Relaxed structures: Hf6CN5

One point defect at a time was put into Hf6CN5: C vacancy; N vacancy (site 1 of 3); C-on-N antisite (site 2 of 3). The perfect cell has 48 atoms. Its lattice was held, and the atoms relaxed.

Hf6CN5 (R-3), relaxed in r2SCAN:
{"group": "R-3", "cell": {"a": 5.473, "c": 16.33}, "sites": [["C", "3b", 0, 0, 0.5], ["Hf", "18f", 0.0002, 0.3338, 0.4181], ["N", "3a", 0, 0, 0], ["N", "6c", 0, 0, 0.1663], ["N", "6c", 0, 0, 0.3323]]}

Hf6CN5 (R-3), relaxed in PBEsol:
{"group": "R-3", "cell": {"a": 5.444, "c": 16.217}, "sites": [["C", "3b", 0, 0, 0.5], ["Hf", "18f", 0.0002, 0.6662, 0.4177], ["N", "3a", 0, 0, 0], ["N", "6c", 0, 0, 0.1663], ["N", "6c", 0, 0, 0.3325]]}

A neutral C vacancy in Hf6CN5 (R-3), 48-atom cell, relaxed in r2SCAN:
{"group": "R-3", "cell": {"a": 10.946, "c": 16.33}, "sites": [["C", "9d", 0, 0.5, 0.5], ["Hf", "18f", 0.0003, 0.8337, 0.9154], ["Hf", "18f", 0.0004, 0.1698, 0.4163], ["Hf", "18f", 0.0008, 0.3314, 0.5814], ["Hf", "18f", 0.0008, 0.1667, 0.7501], ["N", "3a", 0, 0, 0], ["N", "6c", 0, 0, 0.1677], ["N", "6c", 0, 0, 0.3383], ["N", "9e", 0, 0.5, 0], ["N", "18f", 0.0006, 0.502, 0.332], ["N", "18f", 0.002, 0.5005, 0.8339]]}

A neutral C vacancy in Hf6CN5 (R-3), 48-atom cell, relaxed in PBEsol:
{"group": "R-3", "cell": {"a": 10.888, "c": 16.217}, "sites": [["C", "9d", 0, 0.5, 0.5], ["Hf", "18f", 0.0003, 0.8338, 0.9157], ["Hf", "18f", 0.0004, 0.1702, 0.4156], ["Hf", "18f", 0.0006, 0.1664, 0.7499], ["Hf", "18f", 0.0008, 0.3317, 0.5817], ["N", "3a", 0, 0, 0], ["N", "6c", 0, 0, 0.1675], ["N", "6c", 0, 0, 0.3385], ["N", "9e", 0, 0.5, 0], ["N", "18f", 0.0005, 0.5018, 0.3324], ["N", "18f", 0.0009, 0.4999, 0.8338]]}

A neutral N vacancy (site 1 of 3) in Hf6CN5 (R-3), 48-atom cell, relaxed in r2SCAN:
{"group": "R3", "cell": {"a": 10.946, "c": 16.33}, "sites": [["C", "3a", 0, 0, 0.506], ["C", "9b", 0.166, 0.3336, 0.8333], ["Hf", "9b", 0.0001, 0.8285, 0.5808], ["Hf", "9b", 0.0002, 0.8345, 0.9141], ["Hf", "9b", 0.0007, 0.6682, 0.7504], ["Hf", "9b", 0.0012, 0.1668, 0.0845], ["Hf", "9b", 0.0015, 0.3344, 0.2497], ["Hf", "9b", 0.1635, 0.4967, 0.419], ["Hf", "9b", 0.1663, 0.1653, 0.2489], ["Hf", "9b", 0.1665, 0.0004, 0.4191], ["N", "3a", 0, 0, 0.1665], ["N", "3a", 0, 0, 0.3339], ["N", "3a", 0, 0, 0.8284], ["N", "3a", 0, 0, 0.9992], ["N", "9b", 0.0001, 0.5007, 0.8338], ["N", "9b", 0.0027, 0.5017, 0], ["N", "9b", 0.1664, 0.8329, 0.4995], ["N", "9b", 0.1667, 0.3334, 0.001], ["N", "9b", 0.1677, 0.3357, 0.6654]]}

A neutral N vacancy (site 1 of 3) in Hf6CN5 (R-3), 48-atom cell, relaxed in PBEsol:
{"group": "R3", "cell": {"a": 10.888, "c": 16.217}, "sites": [["C", "3a", 0, 0, 0.5059], ["C", "9b", 0.166, 0.3337, 0.8334], ["Hf", "9b", 0.0001, 0.8345, 0.9145], ["Hf", "9b", 0.0002, 0.8284, 0.5808], ["Hf", "9b", 0.0006, 0.666, 0.4168], ["Hf", "9b", 0.0012, 0.1668, 0.0841], ["Hf", "9b", 0.0016, 0.3345, 0.25], ["Hf", "9b", 0.1635, 0.4966, 0.4191], ["Hf", "9b", 0.1662, 0.1654, 0.2493], ["Hf", "9b", 0.1665, 0.0004, 0.4187], ["N", "3a", 0, 0, 0.1665], ["N", "3a", 0, 0, 0.334], ["N", "3a", 0, 0, 0.8285], ["N", "3a", 0, 0, 0.9993], ["N", "9b", 0.0003, 0.5007, 0.8337], ["N", "9b", 0.0019, 0.5013, 0], ["N", "9b", 0.1665, 0.833, 0.4995], ["N", "9b", 0.1667, 0.3334, 0.0008], ["N", "9b", 0.1673, 0.3349, 0.6656]]}

A neutral C-on-N antisite (site 2 of 3) in Hf6CN5 (R-3), 48-atom cell, relaxed in r2SCAN:
{"group": "R3", "cell": {"a": 10.946, "c": 16.33}, "sites": [["C", "3a", 0, 0, 0.4995], ["C", "3a", 0, 0, 0.8338], ["C", "9b", 0.1672, 0.3348, 0.8334], ["Hf", "9b", 0.0001, 0.8338, 0.2487], ["Hf", "9b", 0.0001, 0.1667, 0.4179], ["Hf", "9b", 0.0002, 0.8335, 0.5822], ["Hf", "9b", 0.0003, 0.1665, 0.0844], ["Hf", "9b", 0.0005, 0.6671, 0.0846], ["Hf", "9b", 0.0006, 0.3337, 0.2487], ["Hf", "9b", 0.1665, 0.6667, 0.5814], ["Hf", "9b", 0.1668, 0.4998, 0.4187], ["N", "3a", 0, 0, 0.0017], ["N", "3a", 0, 0, 0.1667], ["N", "3a", 0, 0, 0.3322], ["N", "3a", 0, 0, 0.6661], ["N", "9b", 0.0006, 0.5012, 0.9998], ["N", "9b", 0.0013, 0.5008, 0.1662], ["N", "9b", 0.1662, 0.3341, 0.0013], ["N", "9b", 0.1667, 0.8332, 0.1671], ["N", "9b", 0.1667, 0.3335, 0.6656]]}

A neutral C-on-N antisite (site 2 of 3) in Hf6CN5 (R-3), 48-atom cell, relaxed in PBEsol:
{"group": "R3", "cell": {"a": 10.888, "c": 16.217}, "sites": [["C", "3a", 0, 0, 0.4996], ["C", "3a", 0, 0, 0.8338], ["C", "9b", 0.1672, 0.3347, 0.8333], ["Hf", "9b", 0.0001, 0.1668, 0.4176], ["Hf", "9b", 0.0002, 0.8339, 0.249], ["Hf", "9b", 0.0002, 0.8334, 0.5826], ["Hf", "9b", 0.0004, 0.1666, 0.084], ["Hf", "9b", 0.0006, 0.6671, 0.0843], ["Hf", "9b", 0.0006, 0.3338, 0.249], ["Hf", "9b", 0.1665, 0.6668, 0.5818], ["Hf", "9b", 0.1668, 0.4998, 0.4183], ["N", "3a", 0, 0, 0.0014], ["N", "3a", 0, 0, 0.1667], ["N", "3a", 0, 0, 0.3324], ["N", "3a", 0, 0, 0.6662], ["N", "9b", 0.0006, 0.5011, 0.9998], ["N", "9b", 0.0012, 0.5007, 0.1662], ["N", "9b", 0.1663, 0.3341, 0.001], ["N", "9b", 0.1667, 0.8332, 0.1671], ["N", "9b", 0.1667, 0.3335, 0.6658]]}
